Crystal record: YZn3As3 (P63/mmc)

YZn3As3 was derived from YZn3P3 (P63/mmc) by replacing P by As.

HSE06: hybrid DFT, gave the structure
r2SCAN: meta-GGA DFT, relaxed for itself
SevenNet-0: machine-learned potential, relaxed for itself
PBEsol: plane-wave DFT, relaxed for itself

Computing times, on virtual CPUs of a shared AMD EPYC server
Method | k-points | One run
HSE06 | 10×10×2 | 66 s on 12 CPUs
PBEsol | 10×10×2 | 65 s on 1 CPU
r2SCAN | 10×10×2 | 1.7 min on 1 CPU
SevenNet-0 | n/a | under 1 s on 1 CPU
One run is the wall time to compute the 14-atom cell from scratch, at fixed geometry with those k-points, plus any analysis of its bands, orbitals and charges, which differs between methods.

The crystal is hexagonal (P63/mmc). Its primitive cell in POSCAR format:
YZn3As3
1.0
4.1289 0 0
-2.0644 3.5757 0
0 0 20.5034
As Zn Y
6 6 2
Direct
0.3333 0.6667 0.75
0.6667 0.3333 0.25
0.3333 0.6667 0.0831
0.6667 0.3333 0.9169
0.6667 0.3333 0.5831
0.3333 0.6667 0.4169
0.3333 0.6667 0.25
0.6667 0.3333 0.75
0.3333 0.6667 0.6282
0.6667 0.3333 0.3718
0.6667 0.3333 0.1282
0.3333 0.6667 0.8718
0 0 0
0 0 0.5

Y has 6 As at 2.93 Å.

Property | Method and value
Band gap (eV) | HSE06 gives 0.78, r2SCAN gives 0.41, PBEsol gives 0.07
Formation energy (eV/atom) | HSE06 gives −0.697, r2SCAN gives −0.688, SevenNet-0 gives −0.539, PBEsol gives −0.520
Volume per atom (Å³) | HSE06 gives 21.62, r2SCAN gives 21.33, SevenNet-0 gives 21.96, PBEsol gives 20.80
Bulk modulus (GPa) | SevenNet-0 gives 62
Harmonic-mean electron mass (m_e) | r2SCAN gives 0.477
Harmonic-mean hole mass (m_e) | r2SCAN gives 0.21
Highest TO phonon at Γ (cm⁻¹) | SevenNet-0 gives 247, PBEsol gives 271

In HSE06 the gap is indirect.

At 0 K, PBEsol finds it unstable, with imaginary vibration at the zone centre (down to 36i cm⁻¹).